Crystal record: Co5Ni3Ag2 (Amm2)

Co5Ni3Ag2 was built from Co5Ni3Cu2 (Amm2; itself made from Co by substitution) by replacing Cu by Ag.

How was it computed?
PBEsol: plane-wave DFT (our DFT code), gave the structure
SevenNet-l3i5: machine-learned potential, relaxed for itself
r2SCAN: meta-GGA DFT (VASP), at the PBEsol geometry

Computing times, on virtual CPUs of a shared AMD EPYC server
Method | k-points | One run
PBEsol (our DFT code) | 12×8×12 | 4.6 min on 4 CPUs
r2SCAN (VASP) | 12×8×12 | not given
SevenNet-l3i5 | n/a | under 1 s on 1 CPU
One run is the wall time to compute the 10-atom cell from scratch, at fixed geometry with those k-points, plus any analysis of its bands, orbitals and charges, which differs between methods.

The density of states is a broadened average over interpolated bands, and can be 20% or more from the value at the Fermi level itself. Bulk Co5Ni3Ag2 was computed with parallel spins. At its relaxed geometry under PBEsol, the lower of two antiparallel starts ends within 15 meV per magnetic atom, so the true order is left open.

Where are the atoms?
The crystal is orthorhombic (Amm2). Its primitive cell in extended XYZ format, in Å:
10
Lattice="0 -2.5498 0 4.101 0 0 0 1.2749 11.2262" pbc="T T T"
Co 0 -1.275 9.871
Co 2.051 0 10.61
Co 0 -1.275 5.278
Co 2.051 0 5.992
Co 0 0 2.833
Ni 0 0 7.375
Ni 0 -1.275 0.754
Ni 2.051 0 1.4
Ag 2.051 -1.275 8.303
Ag 2.051 -1.275 3.715

What does the calculation predict?
Property | Method and value
Formation energy (eV/atom) | PBEsol gives 0.261, SevenNet-l3i5 gives 0.255
Spin moment per atom (μB) | PBEsol gives 1.04, r2SCAN gives 1.12
Volume per atom (Å³) | PBEsol gives 11.74, SevenNet-l3i5 gives 12.42
Bulk modulus (GPa) | SevenNet-l3i5 gives 162
Density of states at E_F (states/eV per atom) | PBEsol gives 1.16, r2SCAN gives 0.94

It has no band gap in PBEsol, and the states at the Fermi level are mainly Co d and Ni d.

What is known of its stability?
At 0 K, SevenNet-l3i5 finds a vibration that is very soft or unstable. In PBEsol it is unstable against its elements.